Relaxed structures: PuB12

In PuB12, every Pu atom was replaced by Sc, Zr, Yb or Lu. Each began in the structure of PuB12, and the atoms and the lattice relaxed within its symmetry.

PuB12 (Fm-3m), spin-polarized, relaxed in PBEsol+D3(BJ)-ATM (our DFT code):
{"group": "Fm-3m", "cell": {"a": 7.375}, "sites": [["B", "48i", 0, 0.1692, 0.3308], ["Pu", "4a", 0, 0, 0]]}

PuB12 (Fm-3m), spin-polarized, relaxed in SCAN+rVV10 (VASP):
{"group": "Fm-3m", "cell": {"a": 7.426}, "sites": [["B", "48i", 0, 0.1695, 0.3305], ["Pu", "4a", 0, 0, 0]]}

PuB12 (Fm-3m), spin-polarized, relaxed in HSE06 (our DFT code):
{"group": "Fm-3m", "cell": {"a": 7.452}, "sites": [["B", "48i", 0, 0.1691, 0.3309], ["Pu", "4a", 0, 0, 0]]}

ScB12 (Fm-3m), relaxed in PBEsol+D3(BJ)-ATM (our DFT code):
{"group": "Fm-3m", "cell": {"a": 7.338}, "sites": [["B", "48i", 0, 0.1693, 0.3307], ["Sc", "4a", 0, 0, 0]]}

ScB12 (Fm-3m), relaxed in SCAN+rVV10 (VASP):
{"group": "Fm-3m", "cell": {"a": 7.384}, "sites": [["B", "48i", 0, 0.1696, 0.3304], ["Sc", "4a", 0, 0, 0]]}

ZrB12 (Fm-3m), relaxed in PBEsol+D3(BJ)-ATM (our DFT code):
{"group": "Fm-3m", "cell": {"a": 7.328}, "sites": [["B", "48i", 0, 0.1695, 0.3305], ["Zr", "4a", 0, 0, 0]]}

ZrB12 (Fm-3m), relaxed in SCAN+rVV10 (VASP):
{"group": "Fm-3m", "cell": {"a": 7.375}, "sites": [["B", "48i", 0, 0.1699, 0.3301], ["Zr", "4a", 0, 0, 0]]}

YbB12 (Fm-3m), relaxed in PBEsol (our DFT code):
{"group": "Fm-3m", "cell": {"a": 7.432}, "sites": [["B", "48i", 0, 0.1688, 0.3312], ["Yb", "4a", 0, 0, 0]]}

YbB12 (Fm-3m), relaxed in PBEsol+D3(BJ)-ATM (our DFT code):
{"group": "Fm-3m", "cell": {"a": 7.394}, "sites": [["B", "48i", 0, 0.1688, 0.3312], ["Yb", "4a", 0, 0, 0]]}

YbB12 (Fm-3m), relaxed in SCAN+rVV10 (VASP):
{"group": "Fm-3m", "cell": {"a": 7.458}, "sites": [["B", "48i", 0, 0.1685, 0.3315], ["Yb", "4a", 0, 0, 0]]}

YbB12 (Fm-3m), relaxed in HSE06 (our DFT code):
{"group": "Fm-3m", "cell": {"a": 7.47}, "sites": [["B", "48i", 0, 0.1683, 0.3317], ["Yb", "4a", 0, 0, 0]]}

LuB12 (Fm-3m), relaxed in PBEsol (our DFT code):
{"group": "Fm-3m", "cell": {"a": 7.415}, "sites": [["B", "48i", 0, 0.1691, 0.3309], ["Lu", "4a", 0, 0, 0]]}

LuB12 (Fm-3m), relaxed in PBEsol+D3(BJ)-ATM (our DFT code):
{"group": "Fm-3m", "cell": {"a": 7.378}, "sites": [["B", "48i", 0, 0.1691, 0.3309], ["Lu", "4a", 0, 0, 0]]}

LuB12 (Fm-3m), relaxed in SCAN+rVV10 (VASP):
{"group": "Fm-3m", "cell": {"a": 7.418}, "sites": [["B", "48i", 0, 0.1694, 0.3306], ["Lu", "4a", 0, 0, 0]]}

YbB12 (Fm-3m), held on the lattice of PuB12, relaxed in PBEsol (our DFT code):
{"group": "Fm-3m", "cell": {"a": 7.417}, "sites": [["B", "48i", 0, 0.1688, 0.3312], ["Yb", "4a", 0, 0, 0]]}

YbB12 (Fm-3m), held on the lattice of PuB12, relaxed in PBEsol+D3(BJ)-ATM (our DFT code):
{"group": "Fm-3m", "cell": {"a": 7.375}, "sites": [["B", "48i", 0, 0.1689, 0.3311], ["Yb", "4a", 0, 0, 0]]}

YbB12 (Fm-3m), held on the lattice of PuB12, relaxed in r2SCAN (our DFT code):
{"group": "Fm-3m", "cell": {"a": 7.472}, "sites": [["B", "48i", 0, 0.1688, 0.3312], ["Yb", "4a", 0, 0, 0]]}

YbB12 (Fm-3m), held on the lattice of PuB12, relaxed in SCAN+rVV10 (VASP):
{"group": "Fm-3m", "cell": {"a": 7.426}, "sites": [["B", "48i", 0, 0.1685, 0.3315], ["Yb", "4a", 0, 0, 0]]}

YbB12 (Fm-3m), held on the lattice of PuB12, relaxed in HSE06 (our DFT code):
{"group": "Fm-3m", "cell": {"a": 7.452}, "sites": [["B", "48i", 0, 0.1684, 0.3316], ["Yb", "4a", 0, 0, 0]]}
